Relaxed structures: YFeIn5

In YFeIn5, one Y atom in 4 was replaced by Zr or Hf. All runs used one cell of 28 atoms, in which the atoms and the lattice relaxed.

YFeIn5 (Pmmm), spin-polarized, relaxed in PBEsol:
{"group": "Pmmm", "cell": {"a": 4.53, "b": 4.533, "c": 7.444}, "sites": [["Fe", "1c", 0, 0, 0.5], ["In", "1f", 0.5, 0.5, 0], ["In", "2r", 0, 0.5, 0.3058], ["In", "2s", 0.5, 0, 0.3057], ["Y", "1a", 0, 0, 0]]}

YFeIn5 (Pmmm), spin-polarized, relaxed in r2SCAN:
{"group": "Pmmm", "cell": {"a": 4.599, "b": 4.609, "c": 7.544}, "sites": [["Fe", "1c", 0, 0, 0.5], ["In", "1f", 0.5, 0.5, 0], ["In", "2r", 0, 0.5, 0.3047], ["In", "2s", 0.5, 0, 0.3046], ["Y", "1a", 0, 0, 0]]}

Zr substituting for Y in YFeIn5 (Pmmm), 1 in 4, spin-polarized, relaxed in PBEsol:
28
Lattice="0 4.5014 7.4179 0 4.5014 -7.4179 -9.0137 0 0" pbc="T T T"
In -6.782 4.501 -5.168
In -2.232 4.501 -5.168
Fe -4.507 4.501 -3.73
Fe 0 4.501 -3.685
In 0 2.228 -2.253
In -4.507 2.252 -2.265
In -6.757 4.501 -2.271
In -2.257 4.501 -2.271
In -4.507 6.751 -2.265
In 0 6.775 -2.253
Y -4.507 0 0.001
Zr 0 0 0
In -6.781 2.227 0
In -2.232 2.227 0
Y -4.507 4.501 0
Y 0 4.501 0
In -6.781 6.776 0
In -2.232 6.776 0
In 0 2.227 2.253
In -4.507 2.252 2.266
In -6.757 4.501 2.271
In -2.257 4.501 2.271
In -4.507 6.751 2.266
In 0 6.775 2.253
Fe -4.507 4.501 3.73
Fe 0 4.501 3.684
In -6.781 4.501 5.168
In -2.232 4.501 5.168

Zr substituting for Y in YFeIn5 (Pmmm), 1 in 4, spin-polarized, relaxed in r2SCAN:
28
Lattice="0 4.5712 7.5079 0 4.5712 -7.5079 -9.1686 0 0" pbc="T T T"
In -6.901 4.571 -5.241
In -2.268 4.571 -5.241
Fe -4.584 4.571 -3.771
Fe 0 4.571 -3.726
In -4.584 2.285 -2.283
In 0 2.261 -2.269
In -6.875 4.571 -2.287
In -2.293 4.571 -2.287
In -4.584 6.857 -2.283
In 0 6.881 -2.269
Y -4.584 0 0.001
Zr 0 0 0
In -6.9 2.262 0
In -2.269 2.262 0
Y -4.584 4.571 0
Y 0 4.571 0
In -6.9 6.88 0
In -2.269 6.88 0
In -4.584 2.286 2.283
In 0 2.261 2.268
In -6.875 4.571 2.287
In -2.293 4.571 2.287
In -4.584 6.857 2.283
In 0 6.881 2.268
Fe 0 4.571 3.725
Fe -4.584 4.571 3.771
In -6.901 4.571 5.241
In -2.268 4.571 5.241

Hf substituting for Y in YFeIn5 (Pmmm), 1 in 4, spin-polarized, relaxed in PBEsol:
28
Lattice="0 4.5015 7.4087 0 4.5015 -7.4087 -9.01 0 0" pbc="T T T"
In -6.782 4.502 -5.167
In -2.228 4.502 -5.167
Fe -4.505 4.502 -3.727
Fe 0 4.502 -3.677
In -4.505 2.252 -2.262
In -6.754 4.502 -2.27
In -2.256 4.502 -2.27
In -4.505 6.751 -2.262
In 0 2.225 -2.248
In 0 6.778 -2.248
Y -4.505 0 0
Hf 0 0 0.001
In -6.784 2.224 0
In -2.226 2.224 0
Y -4.505 4.502 0
Y 0 4.502 0
In -6.784 6.779 0
In -2.226 6.779 0
In 0 2.225 2.248
In 0 6.778 2.248
In -4.505 2.252 2.262
In -6.754 4.502 2.27
In -2.256 4.502 2.27
In -4.505 6.751 2.262
Fe -4.505 4.502 3.727
Fe 0 4.502 3.677
In -6.782 4.502 5.167
In -2.228 4.502 5.167

Hf substituting for Y in YFeIn5 (Pmmm), 1 in 4, spin-polarized, relaxed in r2SCAN:
28
Lattice="0 4.5709 7.4949 0 4.5709 -7.4949 -9.1666 0 0" pbc="T T T"
In -6.905 4.571 -5.236
In -2.262 4.571 -5.236
Fe -4.583 4.571 -3.764
Fe 0 4.571 -3.709
In -4.583 2.284 -2.278
In 0 2.254 -2.26
In -6.873 4.571 -2.281
In -2.294 4.571 -2.281
In -4.583 6.858 -2.278
In 0 6.888 -2.26
Y -4.583 0 0.001
In -6.905 2.254 0
In -2.261 2.254 0
Y -4.583 4.571 0
Y 0 4.571 0
In -6.905 6.888 0
In -2.261 6.888 0
In -4.583 2.284 2.278
In 0 2.254 2.26
In -6.873 4.571 2.281
In -2.293 4.571 2.281
In -4.583 6.857 2.278
In 0 6.888 2.26
Fe 0 4.571 3.71
Fe -4.583 4.571 3.765
In -6.904 4.571 5.236
In -2.262 4.571 5.236
Hf 0 4.571 7.493
